Relaxed structures: Pb7SSe3Te3

Shear strain was applied to Pb7SSe3Te3 between [100] and [010]. The strain is the decrease of the right angle between them, in hundredths of a radian. Indices refer to the conventional cell of the ordered crystal (Cm). Only the atoms relaxed in the strained cells.

Pb7SSe3Te3 (Cm), relaxed in PBEsol (VASP):
{"group": "Cm", "cell": {"a": 13.895, "b": 6.255, "c": 9.825, "beta": 98.14}, "sites": [["Pb", "2a", 0.0035, 0, 0.9869], ["Pb", "2a", 0.0785, 0.5, 0.7254], ["Pb", "2a", 0.1404, 0, 0.4386], ["Pb", "2a", 0.2065, 0.5, 0.1317], ["Pb", "2a", 0.2786, 0, 0.8637], ["Pb", "2a", 0.3691, 0.5, 0.5878], ["Pb", "2a", 0.4225, 0, 0.2704], ["S", "2a", 0.0773, 0, 0.7153], ["Se", "2a", 0.2081, 0, 0.1447], ["Se", "2a", 0.2888, 0.5, 0.8591], ["Se", "2a", 0.4947, 0, 0.9937], ["Te", "2a", 0.1454, 0.5, 0.4297], ["Te", "2a", 0.3617, 0, 0.5736], ["Te", "2a", 0.4249, 0.5, 0.2794]]}

Pb7SSe3Te3 (Cm), relaxed in LDA (CP2K):
{"group": "Cm", "cell": {"a": 13.69, "b": 6.16, "c": 9.68, "beta": 98.18}, "sites": [["Pb", "2a", 0.0033, 0, 0.9886], ["Pb", "2a", 0.0783, 0.5, 0.7261], ["Pb", "2a", 0.1401, 0, 0.4408], ["Pb", "2a", 0.2064, 0.5, 0.132], ["Pb", "2a", 0.2787, 0, 0.8647], ["Pb", "2a", 0.3685, 0.5, 0.5891], ["Pb", "2a", 0.4224, 0, 0.2709], ["S", "2a", 0.0776, 0, 0.7138], ["Se", "2a", 0.2084, 0, 0.143], ["Se", "2a", 0.289, 0.5, 0.8582], ["Se", "2a", 0.4949, 0, 0.9931], ["Te", "2a", 0.1454, 0.5, 0.4288], ["Te", "2a", 0.362, 0, 0.5725], ["Te", "2a", 0.4251, 0.5, 0.2784]]}

Pb7SSe3Te3 (Cm), +1.5% shear strain between [100] and [010], relaxed in r2SCAN (VASP) (doubtful: the cells may differ in a second way, such as a distortion that only some of them made, so their differences needn't come from the stated change):
14
Lattice="-7.0702 -3.2205 0.0109 -7.0226 3.115 0.0109 1.4266 0.0106 -9.887" pbc="T T T"
Pb -2.883 0.11 -8.558
Se -9.934 -0.139 -8.479
Pb -7.097 -0.059 -7.188
Te -0.03 -0.046 -7.147
Te -4.2 -0.089 -5.652
Pb -11.317 -0.104 -5.487
Te -8.395 -0.127 -4.211
Pb -1.265 -0.033 -4.053
S -12.62 -0.247 -2.831
Pb -5.537 0.172 -2.712
Se -2.775 -0.082 -1.407
Pb -9.924 0.02 -1.305
Pb -7.008 -3.098 -0.081
Se -7.13 -0.12 -0.06

Pb7SSe3Te3 (Cm), +1.5% shear strain between [100] and [010], relaxed in PBEsol (VASP) (doubtful: the cell's symmetry or starting geometry may have kept it from a lower structure):
14
Lattice="-6.9713 -3.1794 0.0002 -6.9244 3.0752 0.0002 1.3918 0.0104 -9.7254" pbc="T T T"
Pb -2.87 -0.024 -8.444
Se -9.814 -0.069 -8.318
Pb -7.01 -0.053 -7.095
Te -0.04 -0.001 -7.008
Pb -11.163 -0.084 -5.459
Te -4.133 -0.03 -5.546
Te -8.275 -0.063 -4.147
Pb -1.246 -0.009 -4.009
S -12.426 -0.099 -2.769
Pb -5.474 -0.037 -2.67
Se -2.738 -0.012 -1.37
Pb -9.836 -0.086 -1.325
Pb -13.828 -0.094 -0.127
Se -7.013 -0.058 -0.062

Pb7SSe3Te3 (Cm), +1.5% shear strain between [100] and [010], relaxed in LDA (CP2K) (doubtful: the cells may differ in a second way, such as a distortion that only some of them made, so their differences needn't come from the stated change):
14
Lattice="-6.869 -3.1316 0.0028 -6.8228 3.029 0.0028 1.3751 0.0103 -9.5816" pbc="T T T"
Pb -2.816 0.088 -8.316
Se -9.679 -0.124 -8.187
Pb -6.894 -0.055 -6.982
Te -0.049 -0.051 -6.911
Te -4.086 -0.089 -5.468
Pb -10.979 -0.091 -5.387
Te -8.162 -0.125 -4.075
Pb -1.219 -0.023 -3.944
S -12.257 -0.212 -2.74
Pb -5.378 0.152 -2.629
Se -2.701 -0.076 -1.351
Pb -9.661 0.011 -1.292
Pb -6.801 -3.032 -0.114
Se -6.932 -0.111 -0.055

Pb7SSe3Te3 (Cm), +3% shear strain between [100] and [010], relaxed in r2SCAN (VASP) (doubtful: the cells may differ in a second way, such as a distortion that only some of them made, so their differences needn't come from the stated change):
14
Lattice="-7.094 -3.2733 0.011 -6.9989 3.0622 0.0108 1.4266 0.0211 -9.887" pbc="T T T"
Pb -2.866 0.097 -8.564
Se -9.964 -0.216 -8.449
Pb -7.075 -0.113 -7.189
Te -0.053 -0.051 -7.135
Te -4.224 -0.122 -5.647
Pb -11.283 -0.183 -5.547
Te -8.418 -0.196 -4.188
Pb -1.227 -0.042 -4.056
S -12.652 -0.347 -2.819
Pb -5.516 0.133 -2.721
Se -2.791 -0.099 -1.395
Pb -9.9 -0.042 -1.312
Pb -7.014 -3.152 -0.098
Se -7.156 -0.186 -0.048

Pb7SSe3Te3 (Cm), +3% shear strain between [100] and [010], relaxed in PBEsol (VASP) (doubtful: the cell's symmetry or starting geometry may have kept it from a lower structure):
14
Lattice="-6.9947 -3.2315 0.0002 -6.9009 3.0231 0.0002 1.3918 0.0209 -9.7254" pbc="T T T"
Pb -2.871 -0.049 -8.445
Se -9.813 -0.137 -8.317
Pb -7.01 -0.104 -7.095
Te -0.04 0.001 -7.009
Pb -11.163 -0.17 -5.459
Te -4.133 -0.062 -5.546
Te -8.275 -0.126 -4.146
Pb -1.245 -0.019 -4.01
S -12.427 -0.199 -2.769
Pb -5.474 -0.075 -2.67
Se -2.736 -0.024 -1.37
Pb -9.837 -0.174 -1.325
Pb -13.828 -0.186 -0.127
Se -7.014 -0.115 -0.062

Pb7SSe3Te3 (Cm), +3% shear strain between [100] and [010], relaxed in LDA (CP2K) (doubtful: the cells may differ in a second way, such as a distortion that only some of them made, so their differences needn't come from the stated change):
14
Lattice="-6.8921 -3.183 0.0028 -6.7997 2.9777 0.0028 1.3751 0.0206 -9.5816" pbc="T T T"
Pb -2.806 0.076 -8.317
Se -9.689 -0.195 -8.185
Pb -6.884 -0.108 -6.979
Te -0.059 -0.054 -6.911
Te -4.097 -0.12 -5.47
Pb -10.97 -0.173 -5.391
Te -8.171 -0.191 -4.072
Pb -1.207 -0.033 -3.943
S -12.273 -0.309 -2.741
Pb -5.367 0.112 -2.63
Se -2.71 -0.092 -1.351
Pb -9.647 -0.058 -1.289
Pb -6.813 -3.079 -0.115
Se -6.945 -0.17 -0.056

Pb7SSe3Te3 (Cm), +4.5% shear strain between [100] and [010], relaxed in r2SCAN (VASP) (doubtful: the cells may differ in a second way, such as a distortion that only some of them made, so their differences needn't come from the stated change):
14
Lattice="-7.1178 -3.3261 0.011 -6.9751 3.0094 0.0108 1.4266 0.0317 -9.887" pbc="T T T"
Pb -2.851 0.077 -8.568
Se -9.983 -0.291 -8.427
Pb -7.058 -0.165 -7.195
Te -0.069 -0.052 -7.116
Pb -11.253 -0.263 -5.605
Te -4.24 -0.152 -5.64
Te -8.431 -0.258 -4.172
Pb -1.206 -0.047 -4.063
S -12.679 -0.45 -2.792
Pb -5.504 0.091 -2.725
Se -2.803 -0.115 -1.38
Pb -9.884 -0.109 -1.327
Pb -7.027 -3.211 -0.118
Se -7.173 -0.25 -0.04

Pb7SSe3Te3 (Cm), +4.5% shear strain between [100] and [010], relaxed in PBEsol (VASP) (doubtful: the cell's symmetry or starting geometry may have kept it from a lower structure):
14
Lattice="-7.0182 -3.2836 0.0002 -6.8774 2.971 0.0002 1.3918 0.0313 -9.7254" pbc="T T T"
Pb -2.872 -0.073 -8.445
Se -9.811 -0.204 -8.315
Pb -7.011 -0.156 -7.095
Te -0.04 0.001 -7.011
Pb -11.163 -0.255 -5.459
Te -4.132 -0.094 -5.546
Te -8.274 -0.188 -4.144
Pb -1.246 -0.029 -4.011
S -12.428 -0.299 -2.77
Pb -5.474 -0.113 -2.67
Se -2.733 -0.034 -1.369
Pb -9.84 -0.26 -1.324
Pb -6.949 -3.252 -0.128
Se -7.016 -0.173 -0.063

Pb7SSe3Te3 (Cm), +4.5% shear strain between [100] and [010], relaxed in LDA (CP2K) (doubtful: the cells may differ in a second way, such as a distortion that only some of them made, so their differences needn't come from the stated change):
14
Lattice="-6.9152 -3.2343 0.0028 -6.7766 2.9263 0.0028 1.3751 0.0308 -9.5816" pbc="T T T"
Pb -2.795 0.061 -8.318
Se -9.7 -0.265 -8.179
Pb -6.873 -0.156 -6.979
Te -0.069 -0.054 -6.908
Te -4.108 -0.155 -5.471
Pb -10.959 -0.258 -5.404
Te -8.18 -0.256 -4.067
Pb -1.194 -0.044 -3.942
S -12.289 -0.407 -2.738
Pb -5.357 0.071 -2.633
Pb -9.635 -0.129 -1.289
Se -2.717 -0.105 -1.348
Pb -6.827 -3.125 -0.118
Se -6.957 -0.228 -0.055
